Computed properties of Al12P9Sb2As (Cm)

Al12P9Sb2As was derived from Al4P3As (R3m; itself made from AlP by substitution) by replacing 66.7% of the As by Sb in an ordered pattern.

We optimised the atoms and lattice with plane-wave r2SCAN in VASP, keeping the symmetry. We then ran the hybrid HSE06@PBE (GPAW) on the result. For comparison we relaxed it with PBE (VASP).

Computing times, on virtual CPUs of a shared server
Method | k-points | One run
r2SCAN (VASP) | 4×4×2 | not given
r2SCAN (GPAW) | 4×4×2 | 11 min on 8 CPUs
PBE (VASP) | 4×4×2 | not given
HSE06@PBE (GPAW) | 2×2×1 | 94 s on 4 CPUs
One run is the wall time to compute the 24-atom cell from scratch, at fixed geometry with those k-points, plus any analysis of its bands, orbitals and charges, which differs between methods.

The formation energy's elemental references include orthorhombic P.

The crystal is monoclinic, Cm (No. 8), with a = 6.860 Å, b = 11.882 Å, c = 13.168 Å, β = 100.0°. Its sites are Al 4b (0.332, 0.3328, 0.9953), 2a (0.331, 0, 0.9953), 4b (0.088, 0.3426, 0.2356), 2a (0.060, 0, 0.2352), 4b (0.339, 0.1665, 0.5170), 2a (0.836, 0, 0.5076), 2a (0.587, 0, 0.7550), 4b (0.084, 0.1657, 0.7540); P 4b (0.019, 0.3346, 0.0532), 2a (0.015, 0, 0.0526), 2a (0.527, 0, 0.5717), 4b (0.022, 0.1653, 0.5711), 4b (0.271, 0.3323, 0.8123), 2a (0.271, 0, 0.8123); Sb 4b (0.271, 0.1665, 0.3143); As 2a (0.772, 0, 0.3149).

Method | Band gap (eV) | Formation energy (eV/atom) | Volume per atom (Å³) | Harmonic-mean hole mass (m_e)
r2SCAN | 0.82 | −0.608 | 22.02 | 0.32
HSE06@PBE | 1.17 | n/a | n/a | n/a
PBE | 0.58 | −0.496 | 22.46 | 0.30

In r2SCAN the gap is indirect; the valence edge is mainly Sb p and As p; the conduction edge is mainly Al p and P s.

At 0 K, the machine-learned potential SevenNet-0 finds no imaginary vibration at the zone centre.